Crystal record: MgAg6Al (P-6m2)

The starting structure is a calculated one from the Open Quantum Materials Database.

Method
r2SCAN: meta-GGA DFT (our DFT code), gave the structure
PBEsol: plane-wave DFT (our DFT code), relaxed for itself
MACE-MPA-0: machine-learned potential, relaxed for itself

Computing times, on virtual CPUs of a shared AMD EPYC server
Method | k-points | One run
r2SCAN (our DFT code) | 8×8×9 | 88 s on 1 CPU
PBEsol (our DFT code) | 8×8×9 | 43 s on 1 CPU
MS0 (VASP) | 8×8×9 | not given
r2SCAN+D3(BJ) (VASP) | 8×8×9 | not given
HSE06 (our DFT code) | 7×7×7 | 2.1 min on 8 CPUs
HISS (our DFT code) | 7×7×7 | 58 s on 8 CPUs
MACE-MPA-0 | n/a | under 1 s on 1 CPU
One run is the wall time to compute the 8-atom cell from scratch, at fixed geometry with those k-points, plus any analysis of its bands, orbitals and charges, which differs between methods.

The resistivity is only the part that phonons cause in a perfect, ordered crystal, by the Boltzmann equation with harmonic phonons and no thermal expansion. In tests, half of 74 compounds measured 1.1 to 2 times r2SCAN's value, or 1.2 to 2.1 times PBEsol's, in part from their defects. A quarter measured more, carbides often several times as much, and a few about a third less than was computed. The mean over directions is the inverse of the mean conductivity, and is near a polycrystal's value.

Structure
The crystal is hexagonal (P-6m2). Its primitive cell in POSCAR format:
MgAg6Al
1.0
5.7601 0 0
-2.88 4.9884 0
0 0 4.7268
Mg Al Ag
1 1 6
Direct
0 0 0
0.3333 0.6667 0.5
0.4979 0.5021 0
0.0042 0.5021 0
0.4979 0.9958 0
0.8331 0.1669 0.5
0.3337 0.1669 0.5
0.8331 0.6663 0.5

Properties
Formation energy (eV/atom): r2SCAN gives −0.079, PBEsol gives −0.133, MACE-MPA-0 gives −0.115
Volume per atom (Å³): r2SCAN gives 16.98, PBEsol gives 16.53, MACE-MPA-0 gives 17.53
Resistivity from phonons at 300 K (mean over directions), in μΩ cm: r2SCAN gives 6.57, PBEsol gives 5.88
Bulk modulus (GPa): PBEsol gives 108, MACE-MPA-0 gives 77

It has no band gap in r2SCAN. It has none in HSE06 or HISS either.

Stability
At 0 K, r2SCAN finds no imaginary vibration in a supercell of 96 atoms.